Relaxed structures: InFe2GaO6

Biaxial strain was applied to InFe2GaO6 in the (10-10) plane. Positive strain is tensile. The atoms and the rest of the lattice relaxed, so that the only stress is the imposed one.

InFe2GaO6 (P-3m1), spin-polarized, relaxed in PBE (VASP):
{"group": "P-3m1", "cell": {"a": 3.288, "c": 12.196}, "sites": [["Fe", "2d", "1/3", "2/3", 0.7431], ["Ga", "1b", 0, 0, 0.5], ["In", "1a", 0, 0, 0], ["O", "2c", 0, 0, 0.2576], ["O", "2d", "1/3", "2/3", 0.5766], ["O", "2d", "1/3", "2/3", 0.909]]}

InFe2GaO6 (P-3m1), -1.5% biaxial strain in the (10-10) plane, spin-polarized, relaxed in PBE (VASP):
{"group": "C2/m", "cell": {"a": 5.629, "b": 3.239, "c": 12.014, "beta": 90.03}, "sites": [["Fe", "4i", 0.1664, 0.5, 0.7424], ["Ga", "2c", 0, 0, 0.5], ["In", "2a", 0, 0, 0], ["O", "4i", 0.001, 0, 0.2583], ["O", "4i", 0.1665, 0.5, 0.5786], ["O", "4i", 0.1669, 0.5, 0.9062]]}

InFe2GaO6 (P-3m1), -0.75% biaxial strain in the (10-10) plane, spin-polarized, relaxed in PBE (VASP):
{"group": "C2/m", "cell": {"a": 5.57, "b": 3.263, "c": 12.105, "beta": 90.14}, "sites": [["Fe", "4i", 0.167, 0.5, 0.2576], ["Ga", "2c", 0, 0, 0.5], ["In", "2a", 0, 0, 0], ["O", "4i", 0.007, 0, 0.2582], ["O", "4i", 0.1655, 0.5, 0.094], ["O", "4i", 0.1672, 0.5, 0.4212]]}

InFe2GaO6 (P-3m1), +0.75% biaxial strain in the (10-10) plane, spin-polarized, relaxed in PBE (VASP):
{"group": "C2/m", "cell": {"a": 5.648, "b": 3.313, "c": 12.288, "beta": 90.15}, "sites": [["Fe", "4i", 0.1689, 0.5, 0.2568], ["Ga", "2c", 0, 0, 0.5], ["In", "2a", 0, 0, 0], ["O", "4i", 0.0048, 0, 0.2575], ["O", "4i", 0.166, 0.5, 0.0911], ["O", "4i", 0.1683, 0.5, 0.4232]]}

InFe2GaO6 (P-3m1), +1.5% biaxial strain in the (10-10) plane, spin-polarized, relaxed in PBE (VASP):
{"group": "C2/m", "cell": {"a": 5.602, "b": 3.337, "c": 12.38, "beta": 90.3}, "sites": [["Fe", "4i", 0.1713, 0.5, 0.2567], ["Ga", "2c", 0, 0, 0.5], ["In", "2a", 0, 0, 0], ["O", "4i", 0.0099, 0, 0.2573], ["O", "4i", 0.1653, 0.5, 0.0911], ["O", "4i", 0.1699, 0.5, 0.4231]]}

InFe2GaO6 (P-3m1), +1.5% biaxial strain in the (10-10) plane, other dimensions held, spin-polarized, relaxed in PBE (VASP):
{"group": "C2/m", "cell": {"a": 5.695, "b": 3.337, "c": 12.38, "beta": 90.0}, "sites": [["Fe", "4i", 0.1689, 0.5, 0.7434], ["Ga", "2c", 0, 0, 0.5], ["In", "2a", 0, 0, 0], ["O", "4i", 0.0049, 0, 0.7427], ["O", "4i", 0.166, 0.5, 0.9095], ["O", "4i", 0.1687, 0.5, 0.5766]]}
